Relaxed structures: La5Rh2In

In La5Rh2In, one Rh atom in 8 was replaced by Pd or Pt. All runs used one cell of 32 atoms, in which the atoms and the lattice relaxed.

La5Rh2In (Fmmm), relaxed in PBEsol:
{"group": "Fmmm", "cell": {"a": 11.259, "b": 11.267, "c": 14.007}, "sites": [["In", "8f", 0.25, 0.25, 0.25], ["La", "8e", 0.25, 0.25, 0], ["La", "16m", 0, 0.1617, 0.3656], ["La", "16n", 0.1616, 0, 0.1344], ["Rh", "8g", 0.1373, 0, 0.5], ["Rh", "8h", 0, 0.1375, 0]]}

La5Rh2In (Fmmm), relaxed in HSEsol:
{"group": "Fmmm", "cell": {"a": 11.308, "b": 11.321, "c": 14.192}, "sites": [["In", "8f", 0.25, 0.25, 0.25], ["La", "8e", 0.25, 0.25, 0], ["La", "16m", 0, 0.1625, 0.3675], ["La", "16n", 0.1626, 0, 0.1327], ["Rh", "8g", 0.1388, 0, 0.5], ["Rh", "8h", 0, 0.1387, 0]]}

Pd substituting for Rh in La5Rh2In (Fmmm), 1 in 8, relaxed in PBEsol:
{"group": "Cmm2", "cell": {"a": 11.216, "b": 13.955, "c": 11.381}, "sites": [["In", "4c", 0.25, 0.25, 0.499], ["In", "4c", 0.25, 0.25, 0.9996], ["La", "4d", 0.2435, 0, 0.0001], ["La", "4d", 0.2484, 0, 0.4929], ["La", "4e", 0, 0.134, 0.5908], ["La", "4e", 0, 0.1378, 0.9099], ["La", "4e", 0, 0.3646, 0.4194], ["La", "4e", 0, 0.3654, 0.1019], ["La", "8f", 0.1613, 0.136, 0.2494], ["La", "8f", 0.1667, 0.3651, 0.7464], ["Pd", "2b", 0, 0.5, 0.8844], ["Rh", "2a", 0, 0, 0.1107], ["Rh", "2a", 0, 0, 0.3844], ["Rh", "2b", 0, 0.5, 0.6165], ["Rh", "4d", 0.1368, 0.5, 0.2485], ["Rh", "4d", 0.1369, 0, 0.7482]]}

Pd substituting for Rh in La5Rh2In (Fmmm), 1 in 8, relaxed in r2SCAN:
{"group": "Cmm2", "cell": {"a": 11.389, "b": 14.248, "c": 11.606}, "sites": [["In", "4c", 0.25, 0.25, 0.5], ["In", "4c", 0.25, 0.25, 0.9993], ["La", "4d", 0.2402, 0, 0.0019], ["La", "4d", 0.2471, 0, 0.4889], ["La", "4e", 0, 0.1318, 0.5926], ["La", "4e", 0, 0.138, 0.9095], ["La", "4e", 0, 0.3656, 0.4211], ["La", "4e", 0, 0.3684, 0.1041], ["La", "8f", 0.1603, 0.1356, 0.2492], ["La", "8f", 0.1678, 0.3679, 0.7457], ["Pd", "2b", 0, 0.5, 0.8863], ["Rh", "2a", 0, 0, 0.1072], ["Rh", "2a", 0, 0, 0.3872], ["Rh", "2b", 0, 0.5, 0.6126], ["Rh", "4d", 0.1397, 0, 0.7485], ["Rh", "4d", 0.14, 0.5, 0.2476]]}

Pd substituting for Rh in La5Rh2In (Fmmm), 1 in 8, relaxed in HSE06:
{"group": "Cmm2", "cell": {"a": 11.391, "b": 14.314, "c": 11.641}, "sites": [["In", "4c", 0.25, 0.25, 0.4985], ["In", "4c", 0.25, 0.25, 0.9978], ["La", "4d", 0.2397, 0, 0.4845], ["La", "4d", 0.2439, 0, 0.9988], ["La", "4e", 0, 0.1314, 0.5961], ["La", "4e", 0, 0.1371, 0.9152], ["La", "4e", 0, 0.3679, 0.4276], ["La", "4e", 0, 0.3699, 0.1076], ["La", "8f", 0.1616, 0.1352, 0.2461], ["La", "8f", 0.1707, 0.3688, 0.7424], ["Pd", "2b", 0, 0.5, 0.8848], ["Rh", "2a", 0, 0, 0.111], ["Rh", "2a", 0, 0, 0.3882], ["Rh", "2b", 0, 0.5, 0.6174], ["Rh", "4d", 0.138, 0, 0.751], ["Rh", "4d", 0.1396, 0.5, 0.2453]]}

Pt substituting for Rh in La5Rh2In (Fmmm), 1 in 8, relaxed in PBEsol:
{"group": "Cmm2", "cell": {"a": 11.234, "b": 13.988, "c": 11.342}, "sites": [["In", "4c", 0.25, 0.25, 0.0002], ["In", "4c", 0.25, 0.25, 0.4992], ["La", "4d", 0.2452, 0, 0], ["La", "4d", 0.25, 0, 0.4963], ["La", "4e", 0, 0.134, 0.5888], ["La", "4e", 0, 0.1365, 0.9097], ["La", "4e", 0, 0.3649, 0.416], ["La", "4e", 0, 0.3655, 0.097], ["La", "8f", 0.1618, 0.1352, 0.2498], ["La", "8f", 0.1645, 0.3651, 0.7482], ["Pt", "2b", 0, 0.5, 0.8866], ["Rh", "2a", 0, 0, 0.111], ["Rh", "2a", 0, 0, 0.3854], ["Rh", "2b", 0, 0.5, 0.6141], ["Rh", "4d", 0.1371, 0, 0.7483], ["Rh", "4d", 0.1375, 0.5, 0.2499]]}

Pt substituting for Rh in La5Rh2In (Fmmm), 1 in 8, relaxed in r2SCAN:
{"group": "Cmm2", "cell": {"a": 11.417, "b": 14.268, "c": 11.552}, "sites": [["In", "4c", 0.25, 0.25, 0.0005], ["In", "4c", 0.25, 0.25, 0.4998], ["La", "4d", 0.2434, 0, 0.9997], ["La", "4d", 0.2494, 0.5, 0.4942], ["La", "4e", 0, 0.1315, 0.591], ["La", "4e", 0, 0.1363, 0.9103], ["La", "4e", 0, 0.3653, 0.4165], ["La", "4e", 0, 0.368, 0.0983], ["La", "8f", 0.1611, 0.1339, 0.2495], ["La", "8f", 0.1642, 0.3673, 0.7483], ["Pt", "2b", 0, 0.5, 0.8889], ["Rh", "2a", 0, 0, 0.1075], ["Rh", "2a", 0, 0, 0.3886], ["Rh", "2b", 0, 0.5, 0.6094], ["Rh", "4d", 0.14, 0, 0.7483], ["Rh", "4d", 0.1405, 0.5, 0.2487]]}

Pt substituting for Rh in La5Rh2In (Fmmm), 1 in 8, relaxed in HSE06:
{"group": "Cmm2", "cell": {"a": 11.433, "b": 14.317, "c": 11.571}, "sites": [["In", "4c", 0.25, 0.25, 0.4981], ["In", "4c", 0.25, 0.25, 0.9995], ["La", "4d", 0.2447, 0, 0.4885], ["La", "4d", 0.2492, 0, 0.9931], ["La", "4e", 0, 0.13, 0.596], ["La", "4e", 0, 0.1359, 0.9195], ["La", "4e", 0, 0.3665, 0.4251], ["La", "4e", 0, 0.3702, 0.103], ["La", "8f", 0.1628, 0.133, 0.2452], ["La", "8f", 0.1662, 0.368, 0.7439], ["Pt", "2b", 0, 0.5, 0.8865], ["Rh", "2a", 0, 0, 0.1125], ["Rh", "2a", 0, 0, 0.3897], ["Rh", "2b", 0, 0.5, 0.6154], ["Rh", "4d", 0.138, 0, 0.7494], ["Rh", "4d", 0.1387, 0.5, 0.2474]]}

Pt substituting for Rh in La5Rh2In (Fmmm), 1 in 8, relaxed in HSEsol:
{"group": "Cmm2", "cell": {"a": 11.272, "b": 14.108, "c": 11.442}, "sites": [["In", "4c", 0.25, 0.25, 0.4986], ["In", "4c", 0.25, 0.25, 0.9999], ["La", "4d", 0.2455, 0, 0.9939], ["La", "4d", 0.2458, 0, 0.4878], ["La", "4e", 0, 0.1311, 0.596], ["La", "4e", 0, 0.1378, 0.9165], ["La", "4e", 0, 0.3655, 0.4235], ["La", "4e", 0, 0.3695, 0.1027], ["La", "8f", 0.1621, 0.1344, 0.2463], ["La", "8f", 0.1661, 0.3671, 0.7449], ["Pt", "2b", 0, 0.5, 0.8866], ["Rh", "2a", 0, 0, 0.1123], ["Rh", "2a", 0, 0, 0.3874], ["Rh", "2b", 0, 0.5, 0.6164], ["Rh", "4d", 0.1369, 0, 0.7491], ["Rh", "4d", 0.138, 0.5, 0.2484]]}
